Triclinic Sn3As2SeS5 from first principles

Sn3As2SeS5 was built from Sn3As2S6 (P-3) by replacing 16.7% of the S by Se in an ordered pattern.

The DFT code relaxed the cell in PBEsol, with the DFT code's soft PAW datasets, plane waves to 420 eV, Gaussian smearing of 0.1 eV. A copy was also relaxed with the machine-learned potential PET-OMat-S.

Computing times, on virtual CPUs of a shared AMD EPYC server
Method | k-points | One run
PBEsol | 5×5×5 | 2.3 min on 1 CPU
PET-OMat-S | n/a | under 1 s on 1 CPU
One run is the wall time to compute the 11-atom cell from scratch, at fixed geometry with those k-points, plus any analysis of its bands, orbitals and charges, which differs between methods.

The formation energy's elemental references include the S8 molecule.

The crystal is triclinic (P1). Its primitive cell in fractional coordinates:
a, b, c = 7.05, 6.823, 6.537 Å; α, β, γ = 89.4°, 90.56°, 119.1°
Se 0.6522 0.9235 0.2691
S 0.3695 0.083 0.7324
S 0.2776 0.3496 0.2627
S 0.705 0.6417 0.7458
S 0.0821 0.7122 0.2547
S 0.9178 0.2912 0.7398
As 0.3291 0.656 0.0783
As 0.6643 0.3318 0.9221
Sn 0.008 0.0008 0.9905
Sn 0.3263 0.6619 0.5854
Sn 0.6681 0.3484 0.4193

Formation energy (eV/atom): PBEsol gives −0.266, PET-OMat-S gives −0.261
Volume per atom (Å³): PBEsol gives 24.98, PET-OMat-S gives 26.55
Bulk modulus (GPa): PET-OMat-S gives 32

It has no band gap in PBEsol. r2SCAN in a DFT program has no result, as its relaxation didn't settle in 14 steps. The hybrid HISS in a DFT program has no result, as its relaxation didn't settle in 14 steps.

At 0 K, PBEsol finds no imaginary vibration at the zone centre.